Relaxed structures: Pd2AuZn6

Films of Pd2AuZn6 with (10-10) faces were cut to different thicknesses. Each has the bulk's composition, and bare surfaces. Indices refer to the conventional cell of the ordered crystal (P-62m). The in-plane lattice was held at the bulk's, and all atoms relaxed.

Pd2AuZn6 (P-62m), relaxed in PBEsol (VASP):
{"group": "P-62m", "cell": {"a": 7.373, "c": 2.763}, "sites": [["Au", "1b", 0, 0, 0.5], ["Pd", "2c", "1/3", "2/3", 0], ["Zn", "3f", 0, 0.3078, 0], ["Zn", "3g", 0, 0.6257, 0.5]]}

The (10-10) surface of Pd2AuZn6 (P-62m), 6.4 Å film, relaxed in r2SCAN (VASP):
9
Lattice="2.7882 0 0 0 7.4063 0 0 0 17.7759" pbc="T T F"
Zn 1.394 5.161 6.491
Zn 0 2.594 6.724
Pd 0 7.396 6.857
Zn 1.394 0.919 8.888
Au 1.394 3.609 8.888
Zn 0 5.905 8.888
Pd 0 7.396 10.919
Zn 0 2.594 11.052
Zn 1.394 5.161 11.285

The (10-10) surface of Pd2AuZn6 (P-62m), 6.4 Å film, relaxed in PBEsol (VASP):
9
Lattice="2.7629 0 0 0 7.3734 0 0 0 17.7759" pbc="T T F"
Zn 1.381 5.143 6.509
Zn 0 2.572 6.743
Pd 0 7.363 6.861
Zn 1.381 0.921 8.888
Au 1.381 3.596 8.888
Zn 0 5.881 8.888
Pd 0 7.363 10.914
Zn 0 2.572 11.033
Zn 1.381 5.143 11.267

The (10-10) surface of Pd2AuZn6 (P-62m), 12.7 Å film, relaxed in r2SCAN (VASP):
18
Lattice="2.7882 0 0 0 7.4063 0 0 0 24.1477" pbc="T T F"
Zn 1.394 5.21 6.448
Zn 0 2.604 6.718
Pd 0 0.007 6.845
Au 1.394 3.672 8.83
Zn 1.394 0.916 8.883
Zn 0 5.946 8.918
Zn 0 2.541 10.801
Pd 0 7.369 11.026
Zn 1.394 5.064 11.299
Zn 1.394 1.361 12.849
Pd 0 3.666 13.121
Zn 0 6.244 13.347
Zn 0 2.243 15.23
Zn 1.394 4.619 15.265
Au 1.394 7.375 15.318
Pd 0 3.71 17.303
Zn 0 6.307 17.43
Zn 1.394 1.506 17.7

The (10-10) surface of Pd2AuZn6 (P-62m), 12.7 Å film, relaxed in PBEsol (VASP):
18
Lattice="2.7629 0 0 0 7.3734 0 0 0 24.1477" pbc="T T F"
Zn 1.381 5.18 6.484
Zn 0 2.566 6.753
Pd 0 7.368 6.878
Au 1.381 3.655 8.833
Zn 1.381 0.916 8.907
Zn 0 5.919 8.948
Zn 0 2.541 10.806
Pd 0 7.354 11.041
Zn 1.381 5.054 11.288
Zn 1.381 1.367 12.86
Pd 0 3.668 13.107
Zn 0 6.228 13.342
Zn 0 2.232 15.199
Zn 1.381 4.603 15.241
Au 1.381 7.341 15.315
Pd 0 3.682 17.269
Zn 0 6.252 17.394
Zn 1.381 1.494 17.663

The (10-10) surface of Pd2AuZn6 (P-62m), 19.1 Å film, relaxed in r2SCAN (VASP):
27
Lattice="2.7882 0 0 0 7.4063 0 0 0 30.5196" pbc="T T F"
Zn 1.394 5.177 6.425
Zn 0 2.577 6.736
Pd 0 7.383 6.817
Zn 1.394 0.926 8.838
Au 1.394 3.677 8.831
Zn 0 5.951 8.905
Zn 0 2.56 10.808
Pd 0 0.001 10.994
Zn 1.394 5.091 11.273
Zn 1.394 1.389 12.858
Pd 0 3.693 13.108
Zn 0 6.257 13.301
Au 1.394 0.011 15.26
Zn 0 2.287 15.26
Zn 1.394 4.621 15.26
Zn 0 6.257 17.218
Pd 0 3.693 17.412
Zn 1.394 1.389 17.662
Zn 1.394 5.091 19.247
Pd 0 0.001 19.526
Zn 0 2.56 19.712
Zn 0 5.951 21.615
Zn 1.394 0.926 21.681
Au 1.394 3.677 21.689
Pd 0 7.383 23.702
Zn 0 2.577 23.784
Zn 1.394 5.177 24.095

The (10-10) surface of Pd2AuZn6 (P-62m), 19.1 Å film, relaxed in PBEsol (VASP):
27
Lattice="2.7629 0 0 0 7.3734 0 0 0 30.5196" pbc="T T F"
Zn 1.381 5.168 6.484
Zn 0 2.562 6.763
Pd 0 7.361 6.87
Au 1.381 3.653 8.841
Zn 1.381 0.923 8.889
Zn 0 5.92 8.945
Zn 0 2.555 10.824
Pd 0 0.001 11.024
Zn 1.381 5.062 11.287
Zn 1.381 1.384 12.872
Pd 0 3.674 13.12
Zn 0 6.223 13.313
Au 1.381 0.005 15.26
Zn 0 2.273 15.26
Zn 1.381 4.601 15.26
Zn 0 6.223 17.207
Pd 0 3.674 17.399
Zn 1.381 1.384 17.647
Zn 1.381 5.062 19.233
Pd 0 0.001 19.495
Zn 0 2.555 19.695
Zn 1.381 0.923 21.631
Zn 0 5.92 21.575
Au 1.381 3.653 21.679
Pd 0 7.361 23.649
Zn 0 2.562 23.756
Zn 1.381 5.168 24.036
